Relaxed structures: Sr6RhPt

In Sr6RhPt, one Pt atom in 4 was replaced by Al or Ag. All runs used one cell of 32 atoms, in which the atoms and the lattice relaxed.

Sr6RhPt (P-31c), relaxed in r2SCAN (our DFT code):
{"group": "P-31c", "cell": {"a": 7.366, "c": 14.194}, "sites": [["Pt", "2d", "1/3", "2/3", 0.75], ["Rh", "2b", 0, 0, 0], ["Sr", "12i", 0.0111, 0.3319, 0.623]]}

Sr6RhPt (P-31c), relaxed in PBEsol (our DFT code):
{"group": "P-31c", "cell": {"a": 7.236, "c": 13.955}, "sites": [["Pt", "2d", "1/3", "2/3", 0.75], ["Rh", "2b", 0, 0, 0], ["Sr", "12i", 0.0078, 0.3314, 0.6231]]}

Sr6RhPt (P-31c), relaxed in r2SCAN+SOC (our DFT code):
{"group": "P-31c", "cell": {"a": 7.366, "c": 14.194}, "sites": [["Pt", "2d", "1/3", "2/3", 0.75], ["Rh", "2b", 0, 0, 0], ["Sr", "12i", 0.0113, 0.332, 0.6231]]}

Sr6RhPt (P-31c), relaxed in HSE06 (our DFT code):
{"group": "P-31c", "cell": {"a": 7.382, "c": 14.231}, "sites": [["Pt", "2c", "1/3", "2/3", 0.25], ["Rh", "2b", 0, 0, 0], ["Sr", "12i", 0.0107, 0.3312, 0.3772]]}

Sr6RhPt (P-31c), relaxed in optB88-vdW (CP2K):
{"group": "P-31c", "cell": {"a": 7.311, "c": 14.081}, "sites": [["Pt", "2c", "1/3", "2/3", 0.25], ["Rh", "2b", 0, 0, 0], ["Sr", "12i", 0.0042, 0.3312, 0.1234]]}

Al substituting for Pt in Sr6RhPt (P-31c), 1 in 4, relaxed in r2SCAN (our DFT code):
{"group": "P312", "cell": {"a": 7.41, "c": 28.81}, "sites": [["Al", "1c", "1/3", "2/3", 0], ["Pt", "1d", "1/3", "2/3", 0.5], ["Pt", "2i", "2/3", "1/3", 0.2547], ["Rh", "2g", 0, 0, 0.1315], ["Rh", "2g", 0, 0, 0.3774], ["Sr", "6l", 0.012, 0.3319, 0.4377], ["Sr", "6l", 0.3212, 0.0052, 0.9287], ["Sr", "6l", 0.3312, 0.0121, 0.6831], ["Sr", "6l", 0.3331, 0.0122, 0.1925]]}

Al substituting for Pt in Sr6RhPt (P-31c), 1 in 4, relaxed in PBEsol (our DFT code):
{"group": "P312", "cell": {"a": 7.274, "c": 28.334}, "sites": [["Al", "1c", "1/3", "2/3", 0], ["Pt", "1d", "1/3", "2/3", 0.5], ["Pt", "2i", "2/3", "1/3", 0.2548], ["Rh", "2g", 0, 0, 0.1315], ["Rh", "2g", 0, 0, 0.3775], ["Sr", "6l", 0.0087, 0.3315, 0.4378], ["Sr", "6l", 0.3236, 0.0078, 0.9285], ["Sr", "6l", 0.3308, 0.0086, 0.6831], ["Sr", "6l", 0.3325, 0.0083, 0.1927]]}

Al substituting for Pt in Sr6RhPt (P-31c), 1 in 4, relaxed in r2SCAN+SOC (our DFT code):
{"group": "P312", "cell": {"a": 7.409, "c": 28.811}, "sites": [["Al", "1c", "1/3", "2/3", 0], ["Pt", "1d", "1/3", "2/3", 0.5], ["Pt", "2i", "2/3", "1/3", 0.2547], ["Rh", "2g", 0, 0, 0.1314], ["Rh", "2g", 0, 0, 0.3774], ["Sr", "6l", 0.0124, 0.3321, 0.4378], ["Sr", "6l", 0.3211, 0.0052, 0.9288], ["Sr", "6l", 0.3315, 0.0125, 0.6832], ["Sr", "6l", 0.3334, 0.0124, 0.1925]]}

Al substituting for Pt in Sr6RhPt (P-31c), 1 in 4, relaxed in HSE06 (our DFT code):
{"group": "P312", "cell": {"a": 7.43, "c": 28.87}, "sites": [["Al", "1c", "1/3", "2/3", 0], ["Pt", "1d", "1/3", "2/3", 0.5], ["Pt", "2i", "2/3", "1/3", 0.2549], ["Rh", "2g", 0, 0, 0.1317], ["Rh", "2g", 0, 0, 0.3775], ["Sr", "6l", 0.0116, 0.3312, 0.4377], ["Sr", "6l", 0.3203, 0.0038, 0.9284], ["Sr", "6l", 0.3305, 0.0118, 0.6829], ["Sr", "6l", 0.3326, 0.0122, 0.1925]]}

Al substituting for Pt in Sr6RhPt (P-31c), 1 in 4, relaxed in optB88-vdW (CP2K):
{"group": "P312", "cell": {"a": 7.347, "c": 28.55}, "sites": [["Al", "1c", "1/3", "2/3", 0], ["Pt", "1d", "1/3", "2/3", 0.5], ["Pt", "2i", "2/3", "1/3", 0.2544], ["Rh", "2g", 0, 0, 0.1311], ["Rh", "2g", 0, 0, 0.3773], ["Sr", "6l", 0.0049, 0.3313, 0.4378], ["Sr", "6l", 0.3272, 0.0108, 0.9294], ["Sr", "6l", 0.3305, 0.0047, 0.6836], ["Sr", "6l", 0.3326, 0.0048, 0.1922]]}

Ag substituting for Pt in Sr6RhPt (P-31c), 1 in 4, relaxed in r2SCAN (our DFT code):
{"group": "P312", "cell": {"a": 7.39, "c": 28.627}, "sites": [["Ag", "1c", "1/3", "2/3", 0], ["Pt", "1d", "1/3", "2/3", 0.5], ["Pt", "2i", "2/3", "1/3", 0.2524], ["Rh", "2g", 0, 0, 0.1286], ["Rh", "2g", 0, 0, 0.3762], ["Sr", "6l", 0.0117, 0.332, 0.4371], ["Sr", "6l", 0.3203, 0.0022, 0.9323], ["Sr", "6l", 0.3319, 0.0119, 0.6847], ["Sr", "6l", 0.3334, 0.011, 0.1894]]}

Ag substituting for Pt in Sr6RhPt (P-31c), 1 in 4, relaxed in PBEsol (our DFT code):
{"group": "P312", "cell": {"a": 7.259, "c": 28.12}, "sites": [["Ag", "1c", "1/3", "2/3", 0], ["Pt", "1d", "1/3", "2/3", 0.5], ["Pt", "2i", "2/3", "1/3", 0.2523], ["Rh", "2g", 0, 0, 0.1283], ["Rh", "2g", 0, 0, 0.3762], ["Sr", "6l", 0.0083, 0.3314, 0.4371], ["Sr", "6l", 0.323, 0.0046, 0.9325], ["Sr", "6l", 0.3314, 0.0086, 0.6848], ["Sr", "6l", 0.3328, 0.0077, 0.1894]]}

Ag substituting for Pt in Sr6RhPt (P-31c), 1 in 4, relaxed in r2SCAN+SOC (our DFT code):
{"group": "P312", "cell": {"a": 7.391, "c": 28.615}, "sites": [["Ag", "1c", "1/3", "2/3", 0], ["Pt", "1d", "1/3", "2/3", 0.5], ["Pt", "2i", "2/3", "1/3", 0.2524], ["Rh", "2g", 0, 0, 0.1285], ["Rh", "2g", 0, 0, 0.3762], ["Sr", "6l", 0.012, 0.3321, 0.4372], ["Sr", "6l", 0.3201, 0.002, 0.9324], ["Sr", "6l", 0.332, 0.0122, 0.6848], ["Sr", "6l", 0.3335, 0.0111, 0.1895]]}

Ag substituting for Pt in Sr6RhPt (P-31c), 1 in 4, relaxed in HSE06 (our DFT code):
{"group": "P312", "cell": {"a": 7.41, "c": 28.738}, "sites": [["Ag", "1c", "1/3", "2/3", 0], ["Pt", "1d", "1/3", "2/3", 0.5], ["Pt", "2i", "2/3", "1/3", 0.2528], ["Rh", "2g", 0, 0, 0.1291], ["Rh", "2g", 0, 0, 0.3764], ["Sr", "6l", 0.0114, 0.3313, 0.4371], ["Sr", "6l", 0.32, 0.0037, 0.9314], ["Sr", "6l", 0.3312, 0.0116, 0.6843], ["Sr", "6l", 0.3328, 0.0105, 0.1899]]}

Ag substituting for Pt in Sr6RhPt (P-31c), 1 in 4, relaxed in optB88-vdW (CP2K):
{"group": "P312", "cell": {"a": 7.339, "c": 28.343}, "sites": [["Ag", "1c", "1/3", "2/3", 0], ["Pt", "1d", "1/3", "2/3", 0.5], ["Pt", "2i", "2/3", "1/3", 0.2523], ["Rh", "2g", 0, 0, 0.1283], ["Rh", "2g", 0, 0, 0.3761], ["Sr", "6l", 0.0048, 0.3311, 0.4373], ["Sr", "6l", 0.3261, 0.0083, 0.9327], ["Sr", "6l", 0.3311, 0.0049, 0.6851], ["Sr", "6l", 0.3327, 0.0041, 0.1894]]}
